Computed properties of Na12O4BrClI2 (I4/mmm)

Na12O4BrClI2 was built from K6O2BrI (P4/mmm; itself made from K3OI by substitution) by replacing K by Na, then replacing 50% of the Br by Cl in an ordered pattern.

We optimised the atoms and lattice with plane-wave PBE in VASP, keeping the symmetry. We then ran the hybrid PBE0@PBE (GPAW) on the result. For comparison we relaxed it with the machine-learned potential MACE-MPA-0.

Computing times, on virtual CPUs of a shared server
Method | k-points | One run
PBE (VASP) | 3×3×3 | not given
r2SCAN (VASP) | 3×3×3 | not given
PBE0@PBE (GPAW) | 2×2×2 | 6.9 min on 6 CPUs
MACE-MPA-0 | n/a | 1.6 s on 1 CPU
One run is the wall time to compute the 20-atom cell from scratch, at fixed geometry with those k-points, plus any analysis of its bands, orbitals and charges, which differs between methods.

Spin-orbit coupling is left out of the properties listed below, though the crystal holds I. The formation energy's elemental references include the Br2 molecule and the I2 molecule.

The crystal is tetragonal (I4/mmm). Its primitive cell in POSCAR format:
Na12O4BrClI2
1.0
-4.6582 0 -4.6582
4.6582 0 -4.6582
0 -9.3148 4.6582
O Na Cl Br I
4 12 1 1 2
Direct
0.3774 0.3774 0.7547
0.8774 0.8774 0.7547
0.1226 0.1226 0.2453
0.6226 0.6226 0.2453
0 0 0
0.5 0.5 0
0.6313 0.1313 0.7594
0.1282 0.6282 0.7594
0.1282 0.1313 0.7594
0.6313 0.6282 0.7594
0.25 0.25 0.5
0.75 0.75 0.5
0.3687 0.8687 0.2406
0.8718 0.3718 0.2406
0.8718 0.8687 0.2406
0.3687 0.3718 0.2406
0 0.5 0
0.5 0 0
0.25 0.75 0.4999
0.75 0.25 0.5001

Band gap (eV): PBE gives 1.94, PBE0@PBE gives 4.15
Formation energy (eV/atom): PBE gives −1.370, MACE-MPA-0 gives −1.445
Volume per atom (Å³): PBE gives 20.21, MACE-MPA-0 gives 20.88
Bulk modulus (GPa): MACE-MPA-0 gives 31

In PBE the gap is direct in this ordered cell; the valence edge is mainly O p.

At 0 K, MACE-MPA-0 finds no imaginary vibration in a supercell of 80 atoms.